Relaxed structures: Re

Films of Re with (0001) faces were cut to different thicknesses. Each has the bulk's composition, and bare surfaces. The in-plane lattice was held at the bulk's, and all atoms relaxed.

The (0001) surface of Re (P63/mmc), 4.5 Å film, relaxed in PBE (GPAW):
2
Lattice="2.7739 0 0 -1.387 2.4023 0 0 0 15.2379" pbc="T T F"
Re 0 1.602 6.598
Re 0 0 8.64

The (0001) surface of Re (P63/mmc), 4.5 Å film, relaxed in WC (Quantum ESPRESSO):
2
Lattice="2.7581 0 0 -1.3791 2.3886 0 0 0 15.2379" pbc="T T F"
Re 0 1.592 6.603
Re 0 0 8.635

The (0001) surface of Re (P63/mmc), 6.7 Å film, relaxed in PBE (GPAW):
3
Lattice="2.7739 0 0 -1.387 2.4023 0 0 0 17.4758" pbc="T T F"
Re 0 1.602 6.568
Re 0 0 8.738
Re 1.387 0.801 10.908

The (0001) surface of Re (P63/mmc), 6.7 Å film, relaxed in WC (Quantum ESPRESSO):
3
Lattice="2.7581 0 0 -1.3791 2.3886 0 0 0 17.4758" pbc="T T F"
Re 0 1.592 6.58
Re 0 0 8.738
Re 1.379 0.796 10.895

The (0001) surface of Re (P63/mmc), 11.2 Å film, relaxed in PBE (GPAW):
5
Lattice="2.7739 0 0 -1.387 2.4023 0 0 0 21.9516" pbc="T T F"
Re 0 1.602 6.563
Re 0 0 8.694
Re 1.387 0.801 10.976
Re 0 0 13.257
Re 0 1.602 15.389

The (0001) surface of Re (P63/mmc), 11.2 Å film, relaxed in WC (Quantum ESPRESSO):
5
Lattice="2.7581 0 0 -1.3791 2.3886 0 0 0 21.9516" pbc="T T F"
Re 0 1.592 6.589
Re 0 0 8.709
Re 1.379 0.796 10.976
Re 0 0 13.243
Re 0 1.592 15.363

The (0001) surface of Re (P63/mmc), 15.7 Å film, relaxed in PBE (GPAW):
7
Lattice="2.7739 0 0 -1.387 2.4023 0 0 0 26.4273" pbc="T T F"
Re 0 1.602 6.564
Re 0 0 8.69
Re 1.387 0.801 10.991
Re 0 0 13.214
Re 0 1.602 15.436
Re 0 0 17.737
Re 1.387 0.801 19.863

The (0001) surface of Re (P63/mmc), 15.7 Å film, relaxed in WC (Quantum ESPRESSO):
7
Lattice="2.7581 0 0 -1.3791 2.3886 0 0 0 26.4273" pbc="T T F"
Re 0 1.592 6.603
Re 0 0 8.718
Re 1.379 0.796 11.004
Re 0 0 13.214
Re 0 1.592 15.423
Re 0 0 17.709
Re 1.379 0.796 19.824
